Relaxed structures: Cr2Se3

In Cr2Se3, every Se atom was replaced by S or Te. Each began in the structure of Cr2Se3, and the atoms and the lattice relaxed within its symmetry.

Cr2S3 (R-3), spin-polarized, relaxed in PBEsol (GPAW):
{"group": "R-3", "cell": {"a": 5.787, "c": 16.266}, "sites": [["Cr", "3a", 0, 0, 0], ["Cr", "3b", 0, 0, 0.5], ["Cr", "6c", 0, 0, 0.3305], ["S", "18f", 0.0009, 0.6696, 0.5836]]}

Cr2S3 (R-3), spin-polarized, relaxed in LDA (CP2K):
{"group": "R-3", "cell": {"a": 5.708, "c": 16.057}, "sites": [["Cr", "3a", 0, 0, 0], ["Cr", "3b", 0, 0, 0.5], ["Cr", "6c", 0, 0, 0.3312], ["S", "18f", 0.0001, 0.3327, 0.583]]}

Cr2Te3 (R-3), spin-polarized, relaxed in PBEsol (GPAW):
{"group": "R-3", "cell": {"a": 6.714, "c": 17.527}, "sites": [["Cr", "3a", 0, 0, 0], ["Cr", "3b", 0, 0, 0.5], ["Cr", "6c", 0, 0, 0.3359], ["Te", "18f", 0.0021, 0.3411, 0.4179]]}

Cr2Te3 (R-3), spin-polarized, relaxed in LDA (CP2K):
{"group": "R-3", "cell": {"a": 6.703, "c": 17.565}, "sites": [["Cr", "3a", 0, 0, 0], ["Cr", "3b", 0, 0, 0.5], ["Cr", "6c", 0, 0, 0.3356], ["Te", "18f", 0.0019, 0.6617, 0.4175]]}

Cr2S3 (R-3), held on the lattice of Cr2Se3, spin-polarized, relaxed in PBEsol (GPAW):
{"group": "R-3", "cell": {"a": 6.136, "c": 16.923}, "sites": [["Cr", "3a", 0, 0, 0], ["Cr", "3b", 0, 0, 0.5], ["Cr", "6c", 0, 0, 0.3264], ["S", "18f", 0.0075, 0.3173, 0.5902]]}

Cr2S3 (R-3), held on the lattice of Cr2Se3, spin-polarized, relaxed in LDA (CP2K):
{"group": "R-3", "cell": {"a": 6.087, "c": 16.751}, "sites": [["Cr", "3a", 0, 0, 0], ["Cr", "3b", 0, 0, 0.5], ["Cr", "6c", 0, 0, 0.327], ["S", "18f", 0.0067, 0.3181, 0.5899]]}
